Relaxed structures: Mo2Cr3Fe

Hydrostatic pressure was applied to Mo2Cr3Fe. The atoms and the lattice relaxed at each pressure.

Mo2Cr3Fe (R-3m), relaxed in MS-B86bl (VASP):
{"group": "R-3m", "cell": {"a": 4.675, "c": 11.885}, "sites": [["Cr", "9d", 0, 0.5, 0.5], ["Fe", "3a", 0, 0, 0], ["Mo", "6c", 0, 0, 0.3764]]}

Mo2Cr3Fe (R-3m), relaxed in SCAN (VASP):
{"group": "R-3m", "cell": {"a": 4.662, "c": 11.877}, "sites": [["Cr", "9d", 0, 0.5, 0.5], ["Fe", "3a", 0, 0, 0], ["Mo", "6c", 0, 0, 0.3763]]}

Mo2Cr3Fe (R-3m), at 4 GPa, relaxed in r2SCAN (our DFT code):
{"group": "R-3m", "cell": {"a": 4.672, "c": 11.824}, "sites": [["Cr", "9d", 0, 0.5, 0.5], ["Fe", "3a", 0, 0, 0], ["Mo", "6c", 0, 0, 0.3761]]}

Mo2Cr3Fe (R-3m), at 4 GPa, relaxed in PBEsol (our DFT code):
{"group": "R-3m", "cell": {"a": 4.649, "c": 11.769}, "sites": [["Cr", "9d", 0, 0.5, 0.5], ["Fe", "3a", 0, 0, 0], ["Mo", "6c", 0, 0, 0.3758]]}

Mo2Cr3Fe (R-3m), at 4 GPa, relaxed in LDA (VASP):
{"group": "R-3m", "cell": {"a": 4.61, "c": 11.72}, "sites": [["Cr", "9d", 0, 0.5, 0.5], ["Fe", "3a", 0, 0, 0], ["Mo", "6c", 0, 0, 0.376]]}

Mo2Cr3Fe (R-3m), at 4 GPa, relaxed in MS-B86bl (VASP):
{"group": "R-3m", "cell": {"a": 4.653, "c": 11.833}, "sites": [["Cr", "9d", 0, 0.5, 0.5], ["Fe", "3a", 0, 0, 0], ["Mo", "6c", 0, 0, 0.3763]]}

Mo2Cr3Fe (R-3m), at 4 GPa, relaxed in SCAN (VASP):
{"group": "R-3m", "cell": {"a": 4.641, "c": 11.827}, "sites": [["Cr", "9d", 0, 0.5, 0.5], ["Fe", "3a", 0, 0, 0], ["Mo", "6c", 0, 0, 0.3762]]}

Mo2Cr3Fe (R-3m), at 4 GPa, relaxed in HSE06 (our DFT code):
{"group": "R-3m", "cell": {"a": 4.646, "c": 11.753}, "sites": [["Cr", "9d", 0, 0.5, 0.5], ["Fe", "3a", 0, 0, 0], ["Mo", "6c", 0, 0, 0.3751]]}

Mo2Cr3Fe (R-3m), at 8 GPa, relaxed in r2SCAN (our DFT code):
{"group": "R-3m", "cell": {"a": 4.651, "c": 11.773}, "sites": [["Cr", "9d", 0, 0.5, 0.5], ["Fe", "3a", 0, 0, 0], ["Mo", "6c", 0, 0, 0.376]]}

Mo2Cr3Fe (R-3m), at 8 GPa, relaxed in PBEsol (our DFT code):
{"group": "R-3m", "cell": {"a": 4.629, "c": 11.719}, "sites": [["Cr", "9d", 0, 0.5, 0.5], ["Fe", "3a", 0, 0, 0], ["Mo", "6c", 0, 0, 0.3757]]}

Mo2Cr3Fe (R-3m), at 8 GPa, relaxed in LDA (VASP):
{"group": "R-3m", "cell": {"a": 4.591, "c": 11.672}, "sites": [["Cr", "9d", 0, 0.5, 0.5], ["Fe", "3a", 0, 0, 0], ["Mo", "6c", 0, 0, 0.3759]]}

Mo2Cr3Fe (R-3m), at 8 GPa, relaxed in MS-B86bl (VASP):
{"group": "R-3m", "cell": {"a": 4.633, "c": 11.782}, "sites": [["Cr", "9d", 0, 0.5, 0.5], ["Fe", "3a", 0, 0, 0], ["Mo", "6c", 0, 0, 0.3762]]}

Mo2Cr3Fe (R-3m), at 8 GPa, relaxed in SCAN (VASP):
{"group": "R-3m", "cell": {"a": 4.621, "c": 11.779}, "sites": [["Cr", "9d", 0, 0.5, 0.5], ["Fe", "3a", 0, 0, 0], ["Mo", "6c", 0, 0, 0.3761]]}

Mo2Cr3Fe (R-3m), at 8 GPa, relaxed in HSE06 (our DFT code):
{"group": "R-3m", "cell": {"a": 4.627, "c": 11.704}, "sites": [["Cr", "9d", 0, 0.5, 0.5], ["Fe", "3a", 0, 0, 0], ["Mo", "6c", 0, 0, 0.3751]]}

Mo2Cr3Fe (R-3m), at 12 GPa, relaxed in r2SCAN (our DFT code):
{"group": "R-3m", "cell": {"a": 4.632, "c": 11.725}, "sites": [["Cr", "9d", 0, 0.5, 0.5], ["Fe", "3a", 0, 0, 0], ["Mo", "6c", 0, 0, 0.3759]]}

Mo2Cr3Fe (R-3m), at 12 GPa, relaxed in PBEsol (our DFT code):
{"group": "R-3m", "cell": {"a": 4.609, "c": 11.672}, "sites": [["Cr", "9d", 0, 0.5, 0.5], ["Fe", "3a", 0, 0, 0], ["Mo", "6c", 0, 0, 0.3757]]}

Mo2Cr3Fe (R-3m), at 12 GPa, relaxed in LDA (VASP):
{"group": "R-3m", "cell": {"a": 4.573, "c": 11.628}, "sites": [["Cr", "9d", 0, 0.5, 0.5], ["Fe", "3a", 0, 0, 0], ["Mo", "6c", 0, 0, 0.3758]]}

Mo2Cr3Fe (R-3m), at 12 GPa, relaxed in MS-B86bl (VASP):
{"group": "R-3m", "cell": {"a": 4.613, "c": 11.734}, "sites": [["Cr", "9d", 0, 0.5, 0.5], ["Fe", "3a", 0, 0, 0], ["Mo", "6c", 0, 0, 0.3761]]}

Mo2Cr3Fe (R-3m), at 12 GPa, relaxed in SCAN (VASP):
{"group": "R-3m", "cell": {"a": 4.602, "c": 11.733}, "sites": [["Cr", "9d", 0, 0.5, 0.5], ["Fe", "3a", 0, 0, 0], ["Mo", "6c", 0, 0, 0.376]]}

Mo2Cr3Fe (R-3m), at 12 GPa, relaxed in HSE06 (our DFT code):
{"group": "R-3m", "cell": {"a": 4.609, "c": 11.657}, "sites": [["Cr", "9d", 0, 0.5, 0.5], ["Fe", "3a", 0, 0, 0], ["Mo", "6c", 0, 0, 0.3751]]}
